YSi2TaSe8 (I-4m2)

This crystal was modelled from YGe2TaO8 (I-4m2) by replacing Ge by Si, then replacing O by Se.

How was it computed?
The geometry is from r2SCAN (our DFT code, 500 eV cutoff) under symmetry constraints. Single-point runs followed with the hybrid HSE06 (VASP). Values from PBEsol (our DFT code) follow a separate relaxation.

Computing times, on virtual CPUs of a shared AMD EPYC server
Method | k-points | One run
r2SCAN (our DFT code) | 4×4×4 | 88 s on 1 CPU
PBEsol (our DFT code) | 4×4×4 | 48 s on 1 CPU
r2SCAN+D3(BJ) (our DFT code) | 4×4×4 | 43 s on 1 CPU
MS0 (VASP) | 4×4×4 | not given
DD-r2SCANH (VASP) | 3×3×3 | not given
HSE06 (VASP) | 3×3×3 | not given
One run is the wall time to compute the 12-atom cell from scratch, at fixed geometry with those k-points, plus any analysis of its bands, orbitals and charges, which differs between methods. One run of DD-r2SCANH (VASP) leaves out the run for its permittivity. Semilocal runs correct the energies, forces and stresses of HSE06 (VASP) for a coarse k-mesh, and a single run's time leaves them out.

A machine-learned potential finds that this structure, once disturbed, distorts and gains at least 31 meV per atom. The HSE06 k-mesh is coarse, which can put its gap about 0.05 eV off.

What does the calculation predict?
Property | Method and value
Band gap (eV) | r2SCAN gives 0.55, HSE06 gives 0.99, PBEsol gives 0.24
Formation energy (eV/atom) | r2SCAN gives −0.741, PBEsol gives −0.627
Volume per atom (Å³) | r2SCAN gives 25.19, PBEsol gives 24.62
Harmonic-mean electron mass (m_e) | r2SCAN gives 0.222, HSE06 gives 0.219
Harmonic-mean hole mass (m_e) | r2SCAN gives 0.90, HSE06 gives 0.84
Highest TO phonon at Γ (cm⁻¹) | r2SCAN gives 492, PBEsol gives 484

In r2SCAN the gap is indirect; the valence edge is mainly Se p; the conduction edge is mainly Ta d, Se p and Si s.

What is known of its stability?
At 0 K, r2SCAN finds it unstable, with imaginary vibration at the zone centre (down to 48i cm⁻¹).

Where are the atoms?
data_YSi2TaSe8
_symmetry_space_group_name_H-M 'I-4m2'
_symmetry_Int_Tables_number 119
_cell_length_a 8.788
_cell_length_b 8.788
_cell_length_c 7.83
_cell_angle_alpha 90
_cell_angle_beta 90
_cell_angle_gamma 90
loop_
_atom_site_label
_atom_site_fract_x
_atom_site_fract_y
_atom_site_fract_z
Se1 0 0.19 0.3009
Se2 0.3239 0 0.0403
Si1 0 0 0.5
Si2 0.5 0 0.25
Y1 0 0 0
Ta1 0 0.5 0.25

Y has 8 Se at 2.86 to 2.89 Å; Ta has 8 Se at 2.75 Å; Si has 4 Se at 2.26 to 2.28 Å.